Crystal record: AgCuMn2P2 (Pmm2)

The starting structure is that of CuMnAs (P4/nmm), with As replaced by P and half of the Cu replaced by Ag in one ordered arrangement.

VASP relaxed the cell in PBEsol, with PBE PAW potentials (P, Mn_pv, Cu, Ag), a 500 eV cutoff, Gaussian smearing of 0.1 eV.

Computing times, on virtual CPUs of a shared server
Method | k-points | One run
PBEsol (VASP) | 10×10×5 | 4 min on 2 CPUs
One run is the wall time to compute the 6-atom cell from scratch, at fixed geometry with those k-points, plus any analysis of its bands, orbitals and charges, which differs between methods.

A machine-learned potential finds that this structure, once disturbed, distorts and gains at least 171 meV per atom. The relaxed crystal lies within 0.1 Å of the higher symmetry P-4m2. In a test of crystals so near a higher symmetry, about one in twenty had stopped over 1 meV per atom short of its minimum. The density of states is a broadened average over interpolated bands, and can be 20% or more from the value at the Fermi level itself. The formation energy's elemental references include antiferromagnetic fcc Mn and orthorhombic P. Bulk AgCuMn2P2 was computed with one antiparallel order, which can lower its symmetry. At its relaxed geometry under PBEsol, the parallel order ends about 190 meV per magnetic atom higher, and no other order was tried.

data_AgCuMn2P2
_symmetry_space_group_name_H-M 'Pmm2'
_symmetry_Int_Tables_number 25
_cell_length_a 3.516
_cell_length_b 3.516
_cell_length_c 6.417
_cell_angle_alpha 90
_cell_angle_beta 90
_cell_angle_gamma 90
loop_
_atom_site_label
_atom_site_fract_x
_atom_site_fract_y
_atom_site_fract_z
P1 0.5 0 0.2093
P2 0 0.5 0.7904
Mn1 0.5 0 0.8636
Mn2 0 0.5 0.1362
Cu1 0.5 0.5 0.5011
Ag1 0 0 0.4994

Property | PBEsol
Formation energy (eV/atom) | −0.095
Volume per atom (Å³) | 13.22
Density of states at E_F (states/eV per atom) | 0.31

It has no band gap in PBEsol, and the states at the Fermi level are mainly Mn d. The machine-learned potential SevenNet-0 has no result, as it relaxes the parent to another structure.